Relaxed structures: ZrMnRh2

In ZrMnRh2, every Rh atom was replaced by Ni or Pt. Each began in the structure of ZrMnRh2, and the atoms and the lattice relaxed within its symmetry.

ZrMnRh2 (P4/mmm), spin-polarized, relaxed in PBEsol (VASP):
{"group": "P4/mmm", "cell": {"a": 4.146, "c": 3.53}, "sites": [["Mn", "1c", 0.5, 0.5, 0], ["Rh", "2e", 0, 0.5, 0.5], ["Zr", "1a", 0, 0, 0]]}

ZrMnRh2 (P4/mmm), spin-polarized, relaxed in MS-B86bl (VASP):
{"group": "P4/mmm", "cell": {"a": 4.246, "c": 3.493}, "sites": [["Mn", "1c", 0.5, 0.5, 0], ["Rh", "2e", 0, 0.5, 0.5], ["Zr", "1a", 0, 0, 0]]}

ZrMnRh2 (started in P4/mmm), spin-polarized, relaxed in r2SCAN (GPAW):
{"group": "Pmmm", "cell": {"a": 3.469, "b": 4.277, "c": 4.279}, "sites": [["Mn", "1g", 0, 0.5, 0.5], ["Rh", "1d", 0.5, 0, 0.5], ["Rh", "1f", 0.5, 0.5, 0], ["Zr", "1a", 0, 0, 0]]}

ZrMnPt2 (Pmmm), spin-polarized, not the ground state, relaxed in MS-B86bl (VASP):
{"group": "Pmmm", "cell": {"a": 3.916, "b": 4.008, "c": 4.011}, "sites": [["Mn", "1g", 0, 0.5, 0.5], ["Pt", "1d", 0.5, 0, 0.5], ["Pt", "1f", 0.5, 0.5, 0], ["Zr", "1a", 0, 0, 0]]}

ZrMnPt2 (P4/mmm), held on the lattice of ZrMnRh2, spin-polarized, relaxed in PBEsol (VASP):
{"group": "P4/mmm", "cell": {"a": 4.146, "c": 3.53}, "sites": [["Mn", "1c", 0.5, 0.5, 0], ["Pt", "2e", 0, 0.5, 0.5], ["Zr", "1a", 0, 0, 0]]}

ZrMnPt2 (started in P4/mmm), held on the lattice of ZrMnRh2, spin-polarized, relaxed in r2SCAN (GPAW):
{"group": "Pmmm", "cell": {"a": 3.469, "b": 4.277, "c": 4.279}, "sites": [["Mn", "1g", 0, 0.5, 0.5], ["Pt", "1d", 0.5, 0, 0.5], ["Pt", "1f", 0.5, 0.5, 0], ["Zr", "1a", 0, 0, 0]]}
